Computed properties of BaSr3SSe3 (Pmmm)

This crystal was modelled from Ba4SSe3 (Pmmm) by replacing 75% of the Ba by Sr in an ordered pattern.

How was it computed?
We optimised the atoms and lattice with plane-wave r2SCAN in our DFT code, keeping the symmetry. We then ran the hybrid HSE06 (our DFT code) and PBEsol+SOC (VASP) on the result. For comparison we relaxed it with PBEsol (our DFT code).

Computing times, on virtual CPUs of a shared AMD EPYC server
Method | k-points | One run
r2SCAN (our DFT code) | 6×4×3 | 54 s on 1 CPU
PBEsol (our DFT code) | 6×4×3 | 31 s on 1 CPU
PBEsol+SOC (VASP) | 6×4×3 | not given
r2SCAN+D3(BJ)-ATM (our DFT code) | 6×4×3 | 34 s on 1 CPU
rMS-RPBEl (VASP) | 6×4×3 | not given
HSE06 (our DFT code) | 3×2×2 | 42 s on 1 CPU
HSE06+BSE (VASP) | 6×4×3 | not given
One run is the wall time to compute the 8-atom cell from scratch, at fixed geometry with those k-points, plus any analysis of its bands, orbitals and charges, which differs between methods. The time of a method with +BSE in its name includes its semilocal bands and screening, but not the run whose gap it borrows.

The formation energy's elemental references include the S8 molecule.

What does the calculation predict?
Property | Method and value
Band gap (eV) | r2SCAN gives 2.57, HSE06 gives 3.02, PBEsol gives 1.97, PBEsol+SOC gives 1.92
Formation energy (eV/atom) | r2SCAN gives −2.383, PBEsol gives −2.087
Volume per atom (Å³) | r2SCAN gives 31.53, PBEsol gives 30.32
Mean static permittivity | r2SCAN gives 11.5, PBEsol gives 12.7
Bulk modulus (GPa) | PBEsol gives 46
Harmonic-mean hole mass (m_e) | r2SCAN gives 0.51, PBEsol gives 0.44
Long-wavelength refractive index | r2SCAN gives 2.15, PBEsol gives 2.30

In r2SCAN the gap is direct; the valence edge is mainly Se p; the conduction edge is mainly Sr d and Ba d. Excitons were added by the Bethe-Salpeter equation (HSE06+BSE, in VASP), on r2SCAN bands moved rigidly to the gap of HSE06. The equation's k-mesh and limited bands can put its refractive index 5% off, or 10% near the absorption edge. HSE06's gap is often 1 to 3 eV too narrow in a wide-gap crystal, and about 1 eV in a thin film, which puts the excitons too low by as much, and an index up to 15% too high. In HSE06+BSE, the mean refractive index at 589 nm is 2.53.

What is known of its stability?
At 0 K, r2SCAN finds no imaginary vibration at the zone centre. Its r2SCAN energy of mixing from Ba4SSe3 and Sr4SSe3 in the Pmmm structure is +17 meV/atom.

Where are the atoms?
The crystal is orthorhombic (Pmmm). Its primitive cell in extended XYZ format, in Å:
8
Lattice="4.4676 0 0 0 6.3094 0 0 0 8.9485" pbc="T T T"
S 0 3.155 4.474
Se 0 3.155 0
Se 2.234 0 2.15
Se 2.234 0 6.798
Sr 0 0 0
Sr 2.234 3.155 2.264
Sr 2.234 3.155 6.685
Ba 0 0 4.474

Ba has 2 S at 3.15 and 4 Se at 3.22 Å.